Crystal record: Tl2CdPbBr6 (R3)

This crystal was derived from TlPbBr3 (R3c) by replacing 50% of the Pb by Sr in an ordered pattern, then replacing Sr by Cd.

Our DFT code relaxed the cell in r2SCAN, with our DFT code's soft PAW datasets, plane waves to 500 eV, Gaussian smearing of 0.02 eV. That geometry also served for the hybrid HSE06 (VASP).

Computing times, on virtual CPUs of a shared AMD EPYC server
Method | k-points | One run
r2SCAN (our DFT code) | 4×4×4 | 58 s on 1 CPU
GLLB-SC (GPAW) | 4×4×4 | not given
MS0 (VASP) | 4×4×4 | not given
HSE06 (VASP) | 2×2×2 | not given
DD-PBE0 (VASP) | 2×2×2 | not given
One run is the wall time to compute the 10-atom cell from scratch, at fixed geometry with those k-points, plus any analysis of its bands, orbitals and charges, which differs between methods. One run of DD-PBE0 (VASP) leaves out the run for its permittivity.

Spin-orbit coupling is left out of the properties listed below, though the crystal holds Pb and Tl. The formation energy's elemental references include the Br2 molecule.

The crystal is trigonal (R3). Its primitive cell in JSON:
{"lattice_angstrom": [[3.9642, 2.2887, 6.5096], [-3.9642, 2.2887, 6.5096], [0.0, -4.5775, 6.5096]], "species": ["Br", "Br", "Br", "Br", "Br", "Br", "Tl", "Tl", "Cd", "Pb"], "fractional": [[0.044, 0.4652, 0.6398], [0.4652, 0.6398, 0.044], [0.6398, 0.044, 0.4652], [0.1215, 0.9419, 0.5703], [0.5703, 0.1215, 0.9419], [0.9419, 0.5703, 0.1215], [0.0095, 0.0095, 0.0095], [0.5076, 0.5076, 0.5076], [0.7897, 0.7897, 0.7897], [0.2888, 0.2888, 0.2888]]}

At 0 K, r2SCAN finds no imaginary vibration at the zone centre, though the machine-learned potential SevenNet-l3i5 finds a vibration that is very soft or unstable.

Method | Band gap (eV) | Formation energy (eV/atom) | Volume per atom (Å³) | Mean static permittivity
r2SCAN | 2.74 | −1.121 | 35.44 | 16.8
HSE06 | 3.18 | n/a | n/a | n/a

In r2SCAN the gap is indirect; the valence edge is mainly Br p; the conduction edge is mainly Pb p and Cd s. Local-orbital BLYP in the program SIESTA disagrees on the volume per atom, giving 39.60 Å³.